Relaxed structures: NbCo3

Films of NbCo3 with (0001) faces were cut to different thicknesses. Each has the bulk's composition, and bare surfaces. The in-plane lattice was held at the bulk's, and all atoms relaxed.

The (0001) surface of NbCo3 (P63/mmc), 8.3 Å film, relaxed in PBE (VASP):
16
Lattice="5.1629 0 0 -2.5814 4.4712 0 0 0 19.2103" pbc="T T F"
Co 0 1.492 6.541
Co -1.289 3.725 6.541
Co 1.289 3.725 6.541
Nb 2.581 1.49 6.593
Co 1.222 0.705 8.556
Co 3.941 0.705 8.556
Nb 0 2.981 8.575
Co 2.581 3.06 8.556
Nb 2.581 1.49 10.635
Co 0 1.411 10.655
Co -1.36 3.766 10.655
Co 1.36 3.766 10.655
Nb 0 2.981 12.618
Co 1.292 0.746 12.67
Co 3.871 0.746 12.67
Co 2.581 2.979 12.67
